Relaxed structures: La2RuPd

Films of La2RuPd with (110) faces were cut to different thicknesses. Each has the bulk's composition, and bare surfaces. The in-plane lattice was held at the bulk's, and all atoms relaxed.

The (110) surface of La2RuPd (Fm-3m), 5.0 Å film, relaxed in r2SCAN:
8
Lattice="5.0983 0 0 0 7.21 0 0 0 15.514" pbc="T T F"
La 0 1.821 6.324
La 0 5.389 6.324
Pd 2.549 0 6.874
Ru 2.549 3.605 7.441
Ru 0 0 8.073
Pd 0 3.605 8.64
La 2.549 1.784 9.19
La 2.549 5.426 9.19

The (110) surface of La2RuPd (Fm-3m), 5.0 Å film, relaxed in PBEsol:
8
Lattice="5.028 0 0 0 7.1107 0 0 0 15.514" pbc="T T F"
La 0 1.795 6.345
La 0 5.315 6.345
Pd 2.514 0 6.881
Ru 2.514 3.555 7.347
Ru 0 0 8.167
Pd 0 3.555 8.633
La 2.514 1.76 9.169
La 2.514 5.351 9.169

The (110) surface of La2RuPd (Fm-3m), 7.5 Å film, relaxed in r2SCAN:
12
Lattice="5.0983 0 0 0 7.21 0 0 0 18.028" pbc="T T F"
La 0 1.835 6.444
La 0 5.375 6.444
Pd 2.549 0 6.725
Ru 2.549 3.605 6.861
Ru 0 0 9.014
La 2.549 1.86 9.014
Pd 0 3.605 9.014
La 2.549 5.35 9.014
Ru 2.549 3.605 11.167
Pd 2.549 0 11.303
La 0 1.835 11.584
La 0 5.375 11.584

The (110) surface of La2RuPd (Fm-3m), 7.5 Å film, relaxed in PBEsol:
12
Lattice="5.028 0 0 0 7.1107 0 0 0 18.028" pbc="T T F"
La 0 1.804 6.471
La 0 5.307 6.471
Pd 2.514 0 6.754
Ru 2.514 3.555 6.897
Ru 0 0 9.014
La 2.514 1.827 9.014
Pd 0 3.555 9.014
La 2.514 5.284 9.014
Ru 2.514 3.555 11.131
Pd 2.514 0 11.274
La 0 1.804 11.557
La 0 5.307 11.557

The (110) surface of La2RuPd (Fm-3m), 10.1 Å film, relaxed in r2SCAN:
16
Lattice="5.0983 0 0 0 7.21 0 0 0 20.542" pbc="T T F"
La 0 1.773 6.386
La 0 5.437 6.386
Pd 2.549 0 6.684
Ru 2.549 3.605 7.242
Ru 0 0 8.382
Pd 0 3.605 8.806
La 2.549 1.812 9.076
La 2.549 5.398 9.076
La 0 1.793 11.466
La 0 5.417 11.466
Pd 2.549 0 11.736
Ru 2.549 3.605 12.16
Ru 0 0 13.3
Pd 0 3.605 13.858
La 2.549 1.832 14.156
La 2.549 5.378 14.156

The (110) surface of La2RuPd (Fm-3m), 10.1 Å film, relaxed in PBEsol:
16
Lattice="5.028 0 0 0 7.1107 0 0 0 20.542" pbc="T T F"
La 0 1.757 6.434
La 0 5.353 6.434
Pd 2.514 0 6.749
Ru 2.514 3.555 7.232
Ru 0 0 8.467
Pd 0 3.555 8.795
La 2.514 1.775 9.116
La 2.514 5.335 9.116
La 0 1.78 11.426
La 0 5.331 11.426
Pd 2.514 0 11.747
Ru 2.514 3.555 12.075
Ru 0 0 13.31
Pd 0 3.555 13.793
La 2.514 1.798 14.108
La 2.514 5.313 14.108

The (110) surface of La2RuPd (Fm-3m), 12.6 Å film, relaxed in r2SCAN:
20
Lattice="5.0983 0 0 0 7.21 0 0 0 23.056" pbc="T T F"
La 0 1.789 6.342
La 0 5.421 6.342
Pd 2.549 0 6.599
Ru 2.549 3.605 7.071
Ru 0 0 8.366
Pd 0 3.605 8.856
La 2.549 1.818 8.972
La 2.549 5.392 8.972
Pd 2.549 0 11.528
La 0 1.837 11.528
Ru 2.549 3.605 11.528
La 0 5.373 11.528
La 2.549 1.818 14.084
La 2.549 5.392 14.084
Pd 0 3.605 14.2
Ru 0 0 14.69
Ru 2.549 3.605 15.985
Pd 2.549 0 16.457
La 0 1.789 16.714
La 0 5.421 16.714

The (110) surface of La2RuPd (Fm-3m), 12.6 Å film, relaxed in PBEsol:
20
Lattice="5.028 0 0 0 7.1107 0 0 0 23.056" pbc="T T F"
La 0 1.771 6.413
La 0 5.34 6.413
Pd 2.514 0 6.694
Ru 2.514 3.555 7.084
Ru 0 0 8.493
Pd 0 3.555 8.852
La 2.514 1.786 9.029
La 2.514 5.324 9.029
Pd 2.514 0 11.528
La 0 1.812 11.528
Ru 2.514 3.555 11.528
La 0 5.299 11.528
La 2.514 1.786 14.027
La 2.514 5.324 14.027
Pd 0 3.555 14.204
Ru 0 0 14.563
Ru 2.514 3.555 15.972
Pd 2.514 0 16.362
La 0 1.771 16.643
La 0 5.34 16.643
